Relaxed structures: BeHgS2

One point defect at a time was put into BeHgS2: Hg vacancy; Hg interstitial. The perfect cell has 28 atoms. Its lattice was held, and the atoms relaxed.

BeHgS2 (R3m), relaxed in r2SCAN+rVV10:
{"group": "R3m", "cell": {"a": 3.726, "c": 19.324}, "sites": [["Be", "3a", 0, 0, 0.0007], ["Hg", "3a", 0, 0, 0.508], ["S", "3a", 0, 0, 0.1063], ["S", "3a", 0, 0, 0.635]]}

A neutral Hg vacancy in BeHgS2 (R3m), 28-atom cell, relaxed in r2SCAN:
{"group": "R3", "cell": {"a": 9.919, "c": 19.354}, "sites": [["Be", "3a", 0, 0, 0.1412], ["Be", "9b", 0.0461, 0.8109, 0.8087], ["Be", "9b", 0.1549, 0.4434, 0.1416], ["Hg", "9b", 0.0583, 0.8032, 0.3029], ["Hg", "9b", 0.1477, 0.4079, 0.6384], ["S", "3a", 0, 0, 0.0331], ["S", "3a", 0, 0, 0.5098], ["S", "9b", 0.035, 0.8379, 0.7024], ["S", "9b", 0.0455, 0.8065, 0.1734], ["S", "9b", 0.1426, 0.4252, 0.5094], ["S", "9b", 0.1465, 0.4243, 0.0333]]}

A neutral Hg vacancy in BeHgS2 (R3m), 28-atom cell, relaxed in PBEsol:
{"group": "R3", "cell": {"a": 9.857, "c": 19.147}, "sites": [["Be", "3a", 0, 0, 0.5703], ["Be", "9b", 0.0461, 0.8118, 0.2375], ["Be", "9b", 0.154, 0.442, 0.5705], ["Hg", "9b", 0.0573, 0.8009, 0.7322], ["Hg", "9b", 0.1482, 0.4072, 0.0679], ["S", "3a", 0, 0, 0.461], ["S", "3a", 0, 0, 0.9383], ["S", "9b", 0.0336, 0.8428, 0.1303], ["S", "9b", 0.0457, 0.8062, 0.6015], ["S", "9b", 0.1423, 0.425, 0.9379], ["S", "9b", 0.1461, 0.4244, 0.4611]]}

A neutral Hg vacancy in BeHgS2 (R3m), 28-atom cell, relaxed in r2SCAN+rVV10:
{"group": "R3", "cell": {"a": 9.858, "c": 19.324}, "sites": [["Be", "3a", 0, 0, 0.5697], ["Be", "9b", 0.0461, 0.8112, 0.2372], ["Be", "9b", 0.1548, 0.443, 0.5706], ["Hg", "9b", 0.0585, 0.8035, 0.731], ["Hg", "9b", 0.1479, 0.4074, 0.0668], ["S", "3a", 0, 0, 0.4615], ["S", "3a", 0, 0, 0.9398], ["S", "9b", 0.0341, 0.8391, 0.1308], ["S", "9b", 0.0455, 0.8065, 0.6018], ["S", "9b", 0.1422, 0.4253, 0.938], ["S", "9b", 0.147, 0.4242, 0.4621]]}

A neutral Hg interstitial in BeHgS2 (R3m), 28-atom cell, relaxed in r2SCAN:
29
Lattice="-5.6235 1.0822 6.4512 1.8745 -5.4112 6.4512 3.749 4.329 6.4512" pbc="T T T"
S -1.574 0.998 4.379
S 1.959 1.085 4.377
S 0.082 -2.162 4.546
Be 0.785 -1.926 6.433
Be -1.75 0.721 6.408
Be -5.542 1.072 6.418
Be 1.804 1.355 6.432
S 2.347 -3.254 7.013
S -1.711 2.69 7.049
S 1.853 3.431 7.047
S -3.691 -0.169 7.054
S 0.198 0.043 7.053
Hg -0.976 -2.987 7.581
Hg 2.148 -3.094 9.433
Hg -3.856 0 9.496
Hg 0.107 -0.011 9.489
Hg 3.865 0.106 9.517
Hg -1.7 3.042 9.494
Hg 1.902 3.274 9.476
Hg -1.768 -3.193 10.41
S 1.948 -1.08 10.836
S 0.153 2.144 10.889
S -1.749 -0.839 10.96
Be 1.666 -1.341 12.84
Be -1.186 -1.147 12.938
Be -0.337 2.024 12.899
S 0.425 0.171 13.635
S -2.208 1.443 13.593
S -0.038 -0.135 17.28

A neutral Hg interstitial in BeHgS2 (R3m), 28-atom cell, relaxed in PBEsol:
29
Lattice="-5.5886 1.0755 6.3824 1.8629 -5.3777 6.3824 3.7258 4.3021 6.3824" pbc="T T T"
S -1.551 1.007 4.332
S 1.951 1.078 4.319
S 0.062 -2.152 4.492
Be 0.771 -1.919 6.38
Be -1.758 0.719 6.354
Be -5.494 1.054 6.357
Be 1.787 1.322 6.362
S 2.34 -3.233 6.925
S -3.688 -0.172 6.974
S 0.184 0.043 6.975
S 1.86 3.385 6.966
Hg -0.966 -2.997 7.484
Hg 2.127 -3.072 9.331
Hg -3.822 -0.005 9.41
Hg 0.122 -0.005 9.398
Hg 3.849 0.113 9.411
Hg -1.682 3.037 9.387
Hg 1.906 3.261 9.383
Hg -1.747 -3.164 10.299
S 1.951 -1.066 10.72
S -1.75 -0.818 10.824
S 0.158 2.136 10.769
Be 1.67 -1.342 12.718
Be -1.252 -1.071 12.833
Be -0.321 2.017 12.77
S 0.138 -2.683 13.346
S -2.192 1.348 13.415
S 0.443 0.181 13.514
S -0.031 -0.134 17.081

A neutral Hg interstitial in BeHgS2 (R3m), 28-atom cell, relaxed in r2SCAN+rVV10:
29
Lattice="-5.5892 1.0756 6.4413 1.8631 -5.3782 6.4413 3.7261 4.3026 6.4413" pbc="T T T"
S -1.556 1.001 4.373
S 1.947 1.076 4.369
S 0.062 -2.157 4.554
Be 0.794 -1.914 6.424
Be -1.747 0.704 6.395
Be -5.498 1.06 6.406
Be 1.786 1.349 6.417
S 2.35 -3.237 6.999
S -3.673 -0.176 7.046
S 0.193 0.041 7.04
S -1.704 2.668 7.035
S 1.848 3.415 7.031
Hg -0.955 -2.974 7.584
Hg 2.143 -3.056 9.411
Hg 1.885 3.269 9.449
Hg -3.853 -0.009 9.483
Hg 0.098 -0.007 9.465
Hg 3.847 0.11 9.495
Hg -1.679 3.007 9.469
Hg -1.76 -3.165 10.379
S 1.933 -1.061 10.825
S -1.748 -0.818 10.945
S 0.166 2.132 10.883
Be 1.66 -1.334 12.824
Be -1.199 -1.134 12.929
Be -0.332 2.011 12.886
S 0.43 0.172 13.636
S -2.202 1.416 13.566
S -0.039 -0.145 17.25
